Ti4IrCu3 (P4/mmm)

Ti4IrCu3 was modelled from Zr4IrCu3 (P4/mmm; itself made from CuZr by substitution) by replacing Zr by Ti.

VASP relaxed the cell in PBEsol, with PBE PAW potentials (Ti_sv, Cu, Ir), a 500 eV cutoff, Gaussian smearing of 0.1 eV. A copy was also relaxed with the machine-learned potential MACE-MPA-0 and revPBE (GPAW).

Computing times, on virtual CPUs of a shared server
Method | k-points | One run
PBEsol (VASP) | 6×6×12 | not given
revPBE (GPAW) | 6×6×12 | 1.7 min on 8 CPUs
r2SCAN (VASP) | 6×6×12 | not given
MACE-MPA-0 | n/a | under 1 s on 1 CPU
One run is the wall time to compute the 8-atom cell from scratch, at fixed geometry with those k-points, plus any analysis of its bands, orbitals and charges, which differs between methods.

The density of states is a broadened average over interpolated bands, and can be 20% or more from the value at the Fermi level itself.

The crystal is tetragonal (P4/mmm). Its primitive cell in extended XYZ format, in Å:
8
Lattice="6.1844 0 0 0 6.1844 0 0 0 2.955" pbc="T T T"
Cu 0 3.092 0
Cu 0 0 0
Cu 3.092 0 0
Ti 1.539 4.645 1.478
Ti 1.539 1.539 1.478
Ti 4.645 4.645 1.478
Ti 4.645 1.539 1.478
Ir 3.092 3.092 0

At 0 K, local-orbital RPBE in the program SIESTA finds it unstable, with imaginary vibration at the zone centre (down to 47i cm⁻¹).

Property | Method and value
Formation energy (eV/atom) | PBEsol gives −0.278, MACE-MPA-0 gives −0.270, revPBE gives −0.268
Volume per atom (Å³) | PBEsol gives 14.13, MACE-MPA-0 gives 14.63, revPBE gives 14.99
Bulk modulus (GPa) | MACE-MPA-0 gives 136
Density of states at E_F (states/eV per atom) | PBEsol gives 1.17, revPBE gives 1.23
Highest phonon at Γ (cm⁻¹) | MACE-MPA-0 gives 251

It has no band gap in PBEsol, and the states at the Fermi level are mainly Ti d.